Relaxed structures: CdZrSb2

The amount of Cu in CdZrSb2 was varied, by putting it in place of one Cd atom in cells of 36, 24 and 16 atoms. In each cell the atoms and the lattice relaxed.

CdZrSb2 (P3m1), relaxed in MS2 (GPAW):
{"group": "P3m1", "cell": {"a": 4.646, "c": 6.102}, "sites": [["Cd", "1b", "1/3", "2/3", 0.9583], ["Sb", "1a", 0, 0, 0.1286], ["Sb", "1b", "1/3", "2/3", 0.496], ["Zr", "1a", 0, 0, 0.6571]]}

CdZrSb2 (P3m1), relaxed in r2SCAN (VASP):
{"group": "P3m1", "cell": {"a": 4.727, "c": 6.324}, "sites": [["Cd", "1b", "1/3", "2/3", 0.963], ["Sb", "1a", 0, 0, 0.1101], ["Sb", "1b", "1/3", "2/3", 0.5148], ["Zr", "1a", 0, 0, 0.6521]]}

CdZrSb2 (P3m1), relaxed in PBEsol (SIESTA):
{"group": "P3m1", "cell": {"a": 4.651, "c": 6.194}, "sites": [["Cd", "1b", "1/3", "2/3", 0.9575], ["Sb", "1a", 0, 0, 0.1249], ["Sb", "1b", "1/3", "2/3", 0.4999], ["Zr", "1a", 0, 0, 0.6576]]}

Cu substituting for Cd in CdZrSb2 (P3m1), 11.1% Cu, relaxed in PBE (VASP):
{"group": "R3m", "cell": {"a": 14.249, "c": 18.373}, "sites": [["Cd", "3a", 0, 0, 0.2334], ["Cd", "3a", 0, 0, 0.9017], ["Cd", "18c", 0.0035, 0.3294, 0.5667], ["Cu", "3a", 0, 0, 0.5779], ["Sb", "3a", 0, 0, 0.0561], ["Sb", "3a", 0, 0, 0.388], ["Sb", "3a", 0, 0, 0.7186], ["Sb", "9b", 0.1001, 0.2002, 0.5166], ["Sb", "9b", 0.1095, 0.5547, 0.847], ["Sb", "9b", 0.1106, 0.5553, 0.5142], ["Sb", "18c", 0.0008, 0.3323, 0.3891], ["Zr", "9b", 0.1099, 0.2198, 0.6719], ["Zr", "9b", 0.1102, 0.2204, 0.3365], ["Zr", "9b", 0.1103, 0.5552, 0.6705]]}

Cu substituting for Cd in CdZrSb2 (P3m1), 11.1% Cu, relaxed in PBEsol (SIESTA):
{"group": "R3m", "cell": {"a": 13.993, "c": 18.219}, "sites": [["Cd", "3a", 0, 0, 0.234], ["Cd", "3a", 0, 0, 0.9023], ["Cd", "18c", 0.0033, 0.3404, 0.2344], ["Cu", "3a", 0, 0, 0.5779], ["Sb", "3a", 0, 0, 0.0572], ["Sb", "3a", 0, 0, 0.3892], ["Sb", "3a", 0, 0, 0.7202], ["Sb", "9b", 0.1005, 0.201, 0.5153], ["Sb", "9b", 0.1093, 0.5547, 0.8458], ["Sb", "9b", 0.1107, 0.5553, 0.5128], ["Sb", "18c", 0.0009, 0.3322, 0.3906], ["Zr", "9b", 0.11, 0.22, 0.671], ["Zr", "9b", 0.1102, 0.5551, 0.6695], ["Zr", "9b", 0.1102, 0.2205, 0.3355]]}

Cu substituting for Cd in CdZrSb2 (P3m1), 16.7% Cu, relaxed in PBE (VASP):
{"group": "P31m", "cell": {"a": 8.234, "c": 12.113}, "sites": [["Cd", "1a", 0, 0, 0.9808], ["Cd", "2b", "1/3", "2/3", 0.4868], ["Cd", "2b", "1/3", "2/3", 0.9812], ["Cu", "1a", 0, 0, 0.474], ["Sb", "1a", 0, 0, 0.2586], ["Sb", "1a", 0, 0, 0.7451], ["Sb", "2b", "1/3", "2/3", 0.2511], ["Sb", "2b", "1/3", "2/3", 0.746], ["Sb", "3c", 0, 0.6677, 0.0633], ["Sb", "3c", 0, 0.6917, 0.5607], ["Zr", "3c", 0, 0.6685, 0.8247], ["Zr", "3c", 0, 0.6696, 0.3284]]}

Cu substituting for Cd in CdZrSb2 (P3m1), 16.7% Cu, relaxed in PBEsol (SIESTA):
{"group": "P31m", "cell": {"a": 8.088, "c": 12.017}, "sites": [["Cd", "1a", 0, 0, 0.0198], ["Cd", "2b", "1/3", "2/3", 0.0204], ["Cd", "2b", "1/3", "2/3", 0.5147], ["Cu", "1a", 0, 0, 0.5274], ["Sb", "1a", 0, 0, 0.256], ["Sb", "1a", 0, 0, 0.745], ["Sb", "2b", "1/3", "2/3", 0.2562], ["Sb", "2b", "1/3", "2/3", 0.7508], ["Sb", "3c", 0, 0.3087, 0.4376], ["Sb", "3c", 0, 0.3327, 0.9347], ["Zr", "3c", 0, 0.3303, 0.6702], ["Zr", "3c", 0, 0.3318, 0.1733]]}

Cu substituting for Cd in CdZrSb2 (P3m1), 25% Cu, relaxed in PBE (VASP):
16
Lattice="-4.7978 0.0007 -6.068 4.7978 0.0007 -6.068 -4.7978 -8.0459 0.0009" pbc="T T T"
Zr 0 -0.005 -10.058
Zr -2.409 -4.002 -10.033
Sb -2.417 -6.737 -9.08
Sb 0 -2.72 -9.121
Sb -2.192 -3.873 -6.8
Sb 0 -0.2 -6.801
Cd -7.13 -6.671 -5.88
Cd -2.465 -6.671 -5.88
Cd -4.798 -2.767 -5.918
Cu 0 -2.667 -5.686
Zr -2.388 -4.003 -3.965
Zr 0 -0.007 -3.957
Sb 0 -2.728 -3.076
Sb -2.381 -6.738 -3.012
Sb -4.798 -8.01 -0.77
Sb -2.606 -3.874 -0.732

Cu substituting for Cd in CdZrSb2 (P3m1), 25% Cu, relaxed in r2SCAN (VASP):
16
Lattice="-4.7553 0.0025 -6.0854 4.7553 0.0025 -6.0854 -4.7553 -8.0892 0.0033" pbc="T T T"
Zr 0 -0.008 -10.071
Zr -2.391 -4.03 -10.039
Sb -2.398 -6.758 -9.152
Sb 0 -2.72 -9.221
Sb -2.155 -3.902 -6.773
Sb 0 -0.221 -6.765
Cd -4.755 -2.776 -5.981
Cd -7.059 -6.696 -5.926
Cd -2.451 -6.696 -5.926
Cu 0 -2.679 -5.684
Zr -2.364 -4.033 -3.953
Zr 0 -0.013 -3.933
Sb -2.357 -6.76 -3.066
Sb 0 -2.727 -3.108
Sb -4.755 -8.058 -0.725
Sb -2.6 -3.904 -0.688
